Relaxed structures: CrAl2

In CrAl2, one Al atom in 32 (next to 8 Al and 6 Cr) was replaced by Ga or Sn. All runs used one cell of 48 atoms, in which the atoms and the lattice relaxed.

CrAl2 (Cmcm), spin-polarized, relaxed in r2SCAN:
{"group": "Cmcm", "cell": {"a": 3.12, "b": 13.064, "c": 4.159}, "sites": [["Al", "4c", 0, 0.2456, 0.75], ["Al", "4c", 0, 0.4308, 0.25], ["Cr", "4c", 0, 0.094, 0.25]]}

CrAl2 (Cmcm), spin-polarized, relaxed in PBEsol:
{"group": "Cmcm", "cell": {"a": 3.129, "b": 13.009, "c": 4.078}, "sites": [["Al", "4c", 0, 0.2452, 0.75], ["Al", "4c", 0, 0.433, 0.25], ["Cr", "4c", 0, 0.0963, 0.25]]}

Ga substituting for Al (next to 8 Al and 6 Cr) in CrAl2 (Cmcm), 1 in 32, spin-polarized, relaxed in r2SCAN:
{"group": "Fmm2", "cell": {"a": 8.307, "b": 12.492, "c": 26.137}, "sites": [["Al", "4a", 0, 0, 0.1227], ["Al", "4a", 0, 0, 0.2846], ["Al", "4a", 0, 0, 0.6229], ["Al", "8b", 0.25, 0.25, 0.2156], ["Al", "8b", 0.25, 0.25, 0.3771], ["Al", "8c", 0, 0.1242, 0.8722], ["Al", "8c", 0, 0.1249, 0.0345], ["Al", "8c", 0, 0.125, 0.373], ["Al", "8c", 0, 0.125, 0.5346], ["Al", "8c", 0, 0.2474, 0.2848], ["Al", "8c", 0, 0.2499, 0.1227], ["Al", "8d", 0.2492, 0, 0.378], ["Al", "8d", 0.2494, 0, 0.2149], ["Al", "16e", 0.2499, 0.1252, 0.6271], ["Al", "16e", 0.25, 0.1252, 0.4656], ["Cr", "4a", 0, 0, 0.453], ["Cr", "4a", 0, 0, 0.9528], ["Cr", "8b", 0.25, 0.25, 0.0471], ["Cr", "8c", 0, 0.1247, 0.2029], ["Cr", "8c", 0, 0.1256, 0.7029], ["Cr", "8c", 0, 0.2499, 0.953], ["Cr", "8d", 0.2499, 0, 0.5471], ["Cr", "16e", 0.2479, 0.1244, 0.7971], ["Ga", "4a", 0, 0, 0.7833]]}

Ga substituting for Al (next to 8 Al and 6 Cr) in CrAl2 (Cmcm), 1 in 32, spin-polarized, relaxed in PBEsol:
{"group": "Fmm2", "cell": {"a": 8.144, "b": 12.532, "c": 26.015}, "sites": [["Al", "4a", 0, 0, 0.1225], ["Al", "4a", 0, 0, 0.2836], ["Al", "4a", 0, 0, 0.6229], ["Al", "8b", 0.25, 0.25, 0.2167], ["Al", "8b", 0.25, 0.25, 0.3772], ["Al", "8c", 0, 0.1244, 0.8722], ["Al", "8c", 0, 0.1249, 0.3728], ["Al", "8c", 0, 0.1249, 0.5336], ["Al", "8c", 0, 0.125, 0.0335], ["Al", "8c", 0, 0.2467, 0.2837], ["Al", "8c", 0, 0.2499, 0.1226], ["Al", "8d", 0.2494, 0, 0.3781], ["Al", "8d", 0.2497, 0, 0.216], ["Al", "16e", 0.2499, 0.1252, 0.6273], ["Al", "16e", 0.25, 0.1252, 0.4666], ["Cr", "4a", 0, 0, 0.4519], ["Cr", "4a", 0, 0, 0.9518], ["Cr", "8b", 0.25, 0.25, 0.0482], ["Cr", "8c", 0, 0.1244, 0.2017], ["Cr", "8c", 0, 0.1257, 0.702], ["Cr", "8c", 0, 0.25, 0.4519], ["Cr", "8d", 0.2499, 0, 0.5482], ["Cr", "16e", 0.2466, 0.1242, 0.7981], ["Ga", "4a", 0, 0, 0.7825]]}

Sn substituting for Al (next to 8 Al and 6 Cr) in CrAl2 (Cmcm), 1 in 32, spin-polarized, relaxed in r2SCAN:
{"group": "Fmm2", "cell": {"a": 8.314, "b": 12.577, "c": 26.198}, "sites": [["Al", "4a", 0, 0, 0.1229], ["Al", "4a", 0, 0, 0.2842], ["Al", "4a", 0, 0, 0.6222], ["Al", "8b", 0.25, 0.25, 0.2154], ["Al", "8b", 0.25, 0.25, 0.3776], ["Al", "8c", 0, 0.1247, 0.5346], ["Al", "8c", 0, 0.1248, 0.0347], ["Al", "8c", 0, 0.1252, 0.373], ["Al", "8c", 0, 0.1272, 0.8757], ["Al", "8c", 0, 0.2489, 0.2845], ["Al", "8c", 0, 0.2493, 0.1221], ["Al", "8d", 0.2452, 0, 0.213], ["Al", "8d", 0.2488, 0, 0.3785], ["Al", "16e", 0.2494, 0.1257, 0.6265], ["Al", "16e", 0.2497, 0.1252, 0.9658], ["Cr", "4a", 0, 0, 0.453], ["Cr", "4a", 0, 0, 0.9534], ["Cr", "8b", 0.25, 0.25, 0.0468], ["Cr", "8c", 0, 0.1256, 0.2027], ["Cr", "8c", 0, 0.1263, 0.7011], ["Cr", "8c", 0, 0.2494, 0.4537], ["Cr", "8d", 0.2499, 0, 0.0468], ["Cr", "16e", 0.2459, 0.1266, 0.2976], ["Sn", "4a", 0, 0, 0.7845]]}

Sn substituting for Al (next to 8 Al and 6 Cr) in CrAl2 (Cmcm), 1 in 32, spin-polarized, relaxed in PBEsol:
{"group": "Fmm2", "cell": {"a": 8.176, "b": 12.558, "c": 26.123}, "sites": [["Al", "4a", 0, 0, 0.1225], ["Al", "4a", 0, 0, 0.2831], ["Al", "4a", 0, 0, 0.6221], ["Al", "8b", 0.25, 0.25, 0.2166], ["Al", "8b", 0.25, 0.25, 0.378], ["Al", "8c", 0, 0.1246, 0.5335], ["Al", "8c", 0, 0.125, 0.0335], ["Al", "8c", 0, 0.1251, 0.3727], ["Al", "8c", 0, 0.127, 0.8753], ["Al", "8c", 0, 0.2489, 0.2833], ["Al", "8c", 0, 0.2495, 0.1218], ["Al", "8d", 0.2448, 0, 0.2141], ["Al", "8d", 0.249, 0, 0.3787], ["Al", "16e", 0.2494, 0.1257, 0.6267], ["Al", "16e", 0.2496, 0.1251, 0.9669], ["Cr", "4a", 0, 0, 0.4519], ["Cr", "4a", 0, 0, 0.9522], ["Cr", "8b", 0.25, 0.25, 0.048], ["Cr", "8c", 0, 0.1258, 0.2015], ["Cr", "8c", 0, 0.1263, 0.7001], ["Cr", "8c", 0, 0.2491, 0.4525], ["Cr", "8d", 0.2496, 0, 0.048], ["Cr", "16e", 0.2465, 0.1265, 0.2988], ["Sn", "4a", 0, 0, 0.7834]]}
